TiZnSb (P4/nmm)

TiZnSb was modelled from TiGaSb (P4/nmm) by replacing Ga by Zn.

Method
The geometry is from r2SCAN (our DFT code, 500 eV cutoff) under symmetry constraints. Values from the hybrid HSE06 (our DFT code) follow a separate relaxation.

Computing times, on virtual CPUs of a shared Intel Xeon server
Method | k-points | One run
r2SCAN (our DFT code) | 11×11×5 | 1.7 min on 1 CPU
r2SCAN+SOC (our DFT code) | 11×11×5 | 3.4 min on 1 CPU
HSE06 (our DFT code) | 9×9×4 | 2.3 min on 4 CPUs
PBEsol+DMFT (w2dynamics) | 10×10×4 | not given
One run is the wall time to compute the 6-atom cell from scratch, at fixed geometry with those k-points, plus any analysis of its bands, orbitals and charges, which differs between methods. DMFT's k-points and times are for primitive cells, which can have fewer atoms, and one run covers its bands and all the iterations of its loop.

The plasma energy is the unscreened one, from the bands' slopes on the Fermi surface, which was sampled on a fine grid of its own, and not on the k-mesh. It is not the plasmon's energy, which is shifted by transitions between bands. Among metals that have been measured, Drude fits to optical data mostly come within 10% of such values for simple and noble metals. They are up to about 40% lower for transition metals and their compounds, and lower still for strongly correlated ones. The mean over directions is a root mean square. The product ρλ of resistivity and mean free path follows from the Fermi surface alone, which was sampled on a fine grid of its own, and not on the k-mesh. It assumes one mean free path λ for all electrons, and gives neither ρ nor λ by itself. The smaller it is, the less resistivity a thin film's or wire's surfaces add. As a guide to real films it is rough: among metals that have been measured, fits to resistivity against thickness match it for some, and are larger for most, at times tenfold. The mean over directions is a harmonic one. HSE06 tends to make a metal's bands too wide and its moments too large, so a GGA is often nearer to measurement.

Structure
The crystal is tetragonal (P4/nmm). Its primitive cell in POSCAR format:
TiZnSb
1.0
3.8099 0 0
0 3.8099 0
0 0 7.9817
Ti Zn Sb
2 2 2
Direct
0.5 0 0.28
0 0.5 0.72
0 0 0
0.5 0.5 0
0.5 0 0.6488
0 0.5 0.3512

Stability
At 0 K, PBEsol in the program VASP finds no imaginary vibration at the zone centre.

Properties
Property | Method and value
Formation energy (eV/atom) | r2SCAN gives −0.170, HSE06 gives −0.168
Volume per atom (Å³) | r2SCAN gives 19.31, HSE06 gives 19.30
Drude plasma energy (mean over directions), in eV | r2SCAN gives 4.08
Resistivity times mean free path, ρλ (mean over directions), in 10⁻¹⁶ Ω m² | r2SCAN gives 11.5

It has no band gap in r2SCAN, and the states at the Fermi level are mainly Ti d. It has none in HSE06 either. Dynamical mean-field theory (PBEsol+DMFT in w2dynamics; U = 3.7 eV and J = 0.57 eV on Ti d; a static U of 2 eV on Sb p) describes the paramagnet at 600 K. Such results depend on U and J, and some true Mott insulators stay metals. The paramagnet is a Fermi liquid. It has a mass enhancement of 1.3 and no large unscreened d moment.